Relaxed structures: MgCo3Al2

In MgCo3Al2, every Mg atom was replaced by Zn or Cd. Each began in the structure of MgCo3Al2, and the atoms and the lattice relaxed within its symmetry.

MgCo3Al2 (P4/mmm), relaxed in AM05 (VASP):
{"group": "P4/mmm", "cell": {"a": 2.856, "c": 8.745}, "sites": [["Al", "2g", 0, 0, 0.3372], ["Co", "1d", 0.5, 0.5, 0.5], ["Co", "2h", 0.5, 0.5, 0.1861], ["Mg", "1a", 0, 0, 0]]}

MgCo3Al2 (P4/mmm), relaxed in SCAN (VASP):
{"group": "P4/mmm", "cell": {"a": 2.851, "c": 8.677}, "sites": [["Al", "2g", 0, 0, 0.3358], ["Co", "1d", 0.5, 0.5, 0.5], ["Co", "2h", 0.5, 0.5, 0.1847], ["Mg", "1a", 0, 0, 0]]}

MgCo3Al2 (P4/mmm), relaxed in LDA (CP2K):
{"group": "P4/mmm", "cell": {"a": 2.823, "c": 8.658}, "sites": [["Al", "2g", 0, 0, 0.3378], ["Co", "1d", 0.5, 0.5, 0.5], ["Co", "2h", 0.5, 0.5, 0.1881], ["Mg", "1a", 0, 0, 0]]}

ZnCo3Al2 (P4/mmm), relaxed in PBEsol (our DFT code):
{"group": "P4/mmm", "cell": {"a": 2.823, "c": 8.471}, "sites": [["Al", "2g", 0, 0, 0.3315], ["Co", "1d", 0.5, 0.5, 0.5], ["Co", "2h", 0.5, 0.5, 0.1695], ["Zn", "1a", 0, 0, 0]]}

ZnCo3Al2 (P4/mmm), relaxed in AM05 (VASP):
{"group": "P4/mmm", "cell": {"a": 2.822, "c": 8.465}, "sites": [["Al", "2g", 0, 0, 0.3315], ["Co", "1d", 0.5, 0.5, 0.5], ["Co", "2h", 0.5, 0.5, 0.1694], ["Zn", "1a", 0, 0, 0]]}

ZnCo3Al2 (P4/mmm), relaxed in SCAN (VASP):
{"group": "P4/mmm", "cell": {"a": 2.818, "c": 8.422}, "sites": [["Al", "2g", 0, 0, 0.3313], ["Co", "1d", 0.5, 0.5, 0.5], ["Co", "2h", 0.5, 0.5, 0.1717], ["Zn", "1a", 0, 0, 0]]}

CdCo3Al2 (P4/mmm), relaxed in PBEsol (our DFT code):
{"group": "P4/mmm", "cell": {"a": 2.855, "c": 9.007}, "sites": [["Al", "2g", 0, 0, 0.3426], ["Cd", "1a", 0, 0, 0], ["Co", "1d", 0.5, 0.5, 0.5], ["Co", "2h", 0.5, 0.5, 0.1958]]}

CdCo3Al2 (P4/mmm), relaxed in AM05 (VASP):
{"group": "P4/mmm", "cell": {"a": 2.857, "c": 8.999}, "sites": [["Al", "2g", 0, 0, 0.3427], ["Cd", "1a", 0, 0, 0], ["Co", "1d", 0.5, 0.5, 0.5], ["Co", "2h", 0.5, 0.5, 0.1959]]}

CdCo3Al2 (P4/mmm), relaxed in SCAN (VASP):
{"group": "P4/mmm", "cell": {"a": 2.859, "c": 8.985}, "sites": [["Al", "2g", 0, 0, 0.343], ["Cd", "1a", 0, 0, 0], ["Co", "1d", 0.5, 0.5, 0.5], ["Co", "2h", 0.5, 0.5, 0.1999]]}

CdCo3Al2 (P4/mmm), relaxed in LDA (CP2K):
{"group": "P4/mmm", "cell": {"a": 2.818, "c": 8.996}, "sites": [["Al", "2g", 0, 0, 0.3441], ["Cd", "1a", 0, 0, 0], ["Co", "1d", 0.5, 0.5, 0.5], ["Co", "2h", 0.5, 0.5, 0.1994]]}

ZnCo3Al2 (P4/mmm), held on the lattice of MgCo3Al2, relaxed in r2SCAN (our DFT code):
{"group": "P4/mmm", "cell": {"a": 2.859, "c": 8.735}, "sites": [["Al", "2g", 0, 0, 0.3321], ["Co", "1d", 0.5, 0.5, 0.5], ["Co", "2h", 0.5, 0.5, 0.1721], ["Zn", "1a", 0, 0, 0]]}

ZnCo3Al2 (P4/mmm), held on the lattice of MgCo3Al2, relaxed in PBEsol (our DFT code):
{"group": "P4/mmm", "cell": {"a": 2.856, "c": 8.738}, "sites": [["Al", "2g", 0, 0, 0.3319], ["Co", "1d", 0.5, 0.5, 0.5], ["Co", "2h", 0.5, 0.5, 0.1709], ["Zn", "1a", 0, 0, 0]]}

ZnCo3Al2 (P4/mmm), held on the lattice of MgCo3Al2, relaxed in AM05 (VASP):
{"group": "P4/mmm", "cell": {"a": 2.856, "c": 8.745}, "sites": [["Al", "2g", 0, 0, 0.332], ["Co", "1d", 0.5, 0.5, 0.5], ["Co", "2h", 0.5, 0.5, 0.1709], ["Zn", "1a", 0, 0, 0]]}

ZnCo3Al2 (P4/mmm), held on the lattice of MgCo3Al2, relaxed in SCAN (VASP):
{"group": "P4/mmm", "cell": {"a": 2.851, "c": 8.675}, "sites": [["Al", "2g", 0, 0, 0.3321], ["Co", "1d", 0.5, 0.5, 0.5], ["Co", "2h", 0.5, 0.5, 0.1744], ["Zn", "1a", 0, 0, 0]]}
